Crystal record: CuSnSb2 (I-42d)

The starting structure is a calculated one from the Alexandria database (agm002823763).

r2SCAN: meta-GGA DFT (our DFT code), gave the structure
PBEsol: plane-wave DFT (our DFT code), relaxed for itself
PET-OMAD-S: machine-learned potential, relaxed for itself

Computing times, on virtual CPUs of a shared AMD EPYC server
Method | k-points | One run
r2SCAN (our DFT code) | 8×8×8 | 2.6 min on 1 CPU
r2SCAN (VASP) | 8×8×8 | not given
PBEsol (our DFT code) | 8×8×8 | 94 s on 1 CPU
HLE17 (VASP) | 8×8×8 | not given
r2SCAN+SOC (our DFT code) | 8×8×8 | 1.8 min on 4 CPUs
HSE06 (our DFT code) | 8×8×8 | 73 s on 16 CPUs
PET-OMAD-S | n/a | under 1 s on 1 CPU
One run is the wall time to compute the 8-atom cell from scratch, at fixed geometry with those k-points, plus any analysis of its bands, orbitals and charges, which differs between methods.

The density of states is a broadened average over interpolated bands, and can be 20% or more from the value at the Fermi level itself.

{"space_group": "I-42d (No. 122)", "abc_angstrom": [6.191, 6.191, 12.322], "angles": [90, 90, 90], "sites": [["Cu", "4a", 0, 0, 0], ["Sn", "4b", 0, 0, 0.5], ["Sb", "8d", 0.2051, 0.25, 0.125]]}

Property | r2SCAN | PBEsol | PET-OMAD-S
Formation energy (eV/atom) | 0.060 | 0.108 | 0.125
Volume per atom (Å³) | 29.52 | 28.97 | 28.95
Bulk modulus (GPa) | n/a | 55 | 52
Density of states at E_F (states/eV per atom) | 0.51 | 0.51 | n/a
Shear modulus (GPa) | n/a | 8 | 6
Highest phonon at Γ (cm⁻¹) | n/a | 215 | 218

It has no band gap in r2SCAN. It has none in HSE06 either.

At 0 K, PBEsol finds no imaginary vibration at the zone centre. In r2SCAN it is unstable against its elements.